Relaxed structures: In8Te2Se3S3

The amount of Pb in In8Te2Se3S3 was varied, by putting it in place of one In atom (site 6 of 8) in cells of 48 and 16 atoms. In each cell the atoms and the lattice relaxed.

In8Te2Se3S3 (P3m1), relaxed in PBE+D3(BJ) (Quantum ESPRESSO):
{"group": "P3m1", "cell": {"a": 4.05, "c": 32.998}, "sites": [["In", "1b", "1/3", "2/3", 0.2007], ["In", "1b", "1/3", "2/3", 0.2855], ["In", "1b", "1/3", "2/3", 0.7127], ["In", "1b", "1/3", "2/3", 0.7976], ["In", "1c", "2/3", "1/3", 0.052], ["In", "1c", "2/3", "1/3", 0.4513], ["In", "1c", "2/3", "1/3", 0.5355], ["In", "1c", "2/3", "1/3", 0.9676], ["S", "1a", 0, 0, 0.0845], ["S", "1c", "2/3", "1/3", 0.1682], ["S", "1c", "2/3", "1/3", 0.8304], ["Se", "1a", 0, 0, 0.4127], ["Se", "1c", "2/3", "1/3", 0.3241], ["Se", "1c", "2/3", "1/3", 0.674], ["Te", "1a", 0, 0, 0.5824], ["Te", "1a", 0, 0, 0.9208]]}

Pb substituting for In (site 6 of 8) in In8Te2Se3S3 (P3m1), 4.17% Pb, spin-polarized, relaxed in PBE+D3(BJ) (Quantum ESPRESSO):
{"group": "P31m", "cell": {"a": 7.048, "c": 32.96}, "sites": [["In", "1a", 0, 0, 0.1958], ["In", "1a", 0, 0, 0.7146], ["In", "1a", 0, 0, 0.7995], ["In", "2b", "1/3", "2/3", 0.2017], ["In", "2b", "1/3", "2/3", 0.2869], ["In", "2b", "1/3", "2/3", 0.7146], ["In", "2b", "1/3", "2/3", 0.7995], ["In", "3c", 0, 0.3331, 0.0318], ["In", "3c", 0, 0.3332, 0.4655], ["In", "3c", 0, 0.3336, 0.9472], ["In", "3c", 0, 0.3337, 0.5498], ["Pb", "1a", 0, 0, 0.2891], ["S", "3c", 0, 0.3334, 0.8318], ["S", "3c", 0, 0.3447, 0.1676], ["S", "3c", 0, 0.6669, 0.9152], ["Se", "3c", 0, 0.3333, 0.6762], ["Se", "3c", 0, 0.3535, 0.3281], ["Se", "3c", 0, 0.667, 0.5881], ["Te", "3c", 0, 0.6666, 0.0785], ["Te", "3c", 0, 0.667, 0.4187]]}

Pb substituting for In (site 6 of 8) in In8Te2Se3S3 (P3m1), 12.5% Pb, spin-polarized, relaxed in PBE+D3(BJ) (Quantum ESPRESSO):
16
Lattice="4.0752 0 0 -2.0376 3.5292 0 0 0 33.3481" pbc="T T T"
In 2.038 1.176 1.85
S 0 0 2.903
S 2.038 1.176 5.635
In 0 2.353 6.693
In 0 2.353 9.493
Se 2.038 1.176 10.753
Se 0 0 13.654
In 2.038 1.176 14.914
In 2.038 1.176 17.696
Te 0 0 19.235
Se 2.038 1.176 22.102
Pb 0 2.353 23.637
In 0 2.353 26.916
S 2.038 1.176 28.025
Te 0 0 30.871
In 2.038 1.176 32.407
